Computed properties of Ti3MoAl4 (C2/m)

Ti3MoAl4 was derived from Ti3TaAl4 (C2/m; itself made from TiAl by substitution) by replacing Ta by Mo.

We optimised the atoms and lattice with plane-wave r2SCAN, keeping the symmetry. For comparison we relaxed it with the hybrid HSE06 and PBEsol.

Computing times, on virtual CPUs of a shared AMD EPYC server
Method | k-points | One run
r2SCAN | 8×8×8 | 89 s on 1 CPU
PBEsol | 8×8×8 | 58 s on 1 CPU
r2SCAN+SOC | 8×8×8 | 1.7 min on 2 CPUs
HSE06 | 7×7×7 | 99 s on 4 CPUs
HISS | 7×7×7 | 74 s on 4 CPUs
One run is the wall time to compute the 8-atom cell from scratch, at fixed geometry with those k-points, plus any analysis of its bands, orbitals and charges, which differs between methods.

The resistivity is only the part that phonons cause in a perfect, ordered crystal, by the Boltzmann equation with harmonic phonons and no thermal expansion. In tests, half of 74 compounds measured 1.1 to 2 times r2SCAN's value, or 1.2 to 2.1 times PBEsol's, in part from their defects. A quarter measured more, carbides often several times as much, and a few about a third less than was computed. The mean over directions is the inverse of the mean conductivity, and is near a polycrystal's value. HSE06 tends to make a metal's bands too wide and its moments too large, so a GGA is often nearer to measurement. The density of states is a broadened average over interpolated bands, and can be 20% or more from the value at the Fermi level itself.

Property | r2SCAN | HSE06 | PBEsol
Formation energy (eV/atom) | −0.412 | −0.408 | −0.368
Volume per atom (Å³) | 15.69 | 15.63 | 15.44
Resistivity from phonons at 300 K (mean over directions), in μΩ cm | 23.6 | n/a | 25.8
Bulk modulus (GPa) | n/a | n/a | 137
Density of states at E_F (states/eV per atom) | 0.67 | 0.51 | 0.75
Shear modulus (GPa) | n/a | n/a | 57

It has no band gap in r2SCAN, and the states at the Fermi level are mainly Ti d. It has none in HSE06 or HISS either.

At 0 K, r2SCAN finds no imaginary vibration in a supercell of 64 atoms.

Monoclinic, C2/m (No. 12), with a = 9.896 Å, b = 5.533 Å, c = 4.935 Å, β = 111.7°
Al 4g (0, 0.251, 0), 4f (1/4, 1/4, 1/2)
Ti 4i (0.251, 0, 0.005), 2c (0, 0, 1/2)
Mo 2d (0, 1/2, 1/2)